Computed properties of SnWTe4 (P-6m2)

SnWTe4 was modelled from MoReS4 (P-6m2; itself made from MoS2 by substitution) by replacing S by Te, then replacing Mo by Sn, then replacing Re by W.

Method
We optimised the atoms and lattice with plane-wave rev-vdW-DF2 in VASP, keeping the symmetry.

Computing times, on virtual CPUs of a shared server
Method | k-points | One run
rev-vdW-DF2 (VASP) | 11×11×3 | 2.1 min on 6 CPUs
revTPSS (VASP) | 11×11×3 | 16 min on 1 CPU
One run is the wall time to compute the 6-atom cell from scratch, at fixed geometry with those k-points, plus any analysis of its bands, orbitals and charges, which differs between methods.

The density of states is a broadened average over interpolated bands, and can be 20% or more from the value at the Fermi level itself.

Structure
The crystal is hexagonal (P-6m2). Its primitive cell in POSCAR format:
SnWTe4
1.0
3.6116 0 0
-1.8058 3.1277 0
0 0 14.9289
Te Sn W
4 1 1
Direct
0.6667 0.3333 0.3476
0.3333 0.6667 0.1201
0.6667 0.3333 0.6524
0.3333 0.6667 0.8799
0.3333 0.6667 0.5
0.6667 0.3333 0

Stability
At 0 K, local-orbital optB88-vdW in the program CP2K finds a vibration that is very soft or unstable. In rev-vdW-DF2 it is unstable against its elements.

Properties
Method | Formation energy (eV/atom) | Volume per atom (Å³) | Density of states at E_F (states/eV per atom)
rev-vdW-DF2 | 0.031 | 28.11 | 0.39

It has no band gap in rev-vdW-DF2, and the states at the Fermi level are mainly Te p. Local-orbital optB88-vdW in the program CP2K disagrees on the volume per atom, giving 30.23 Å³.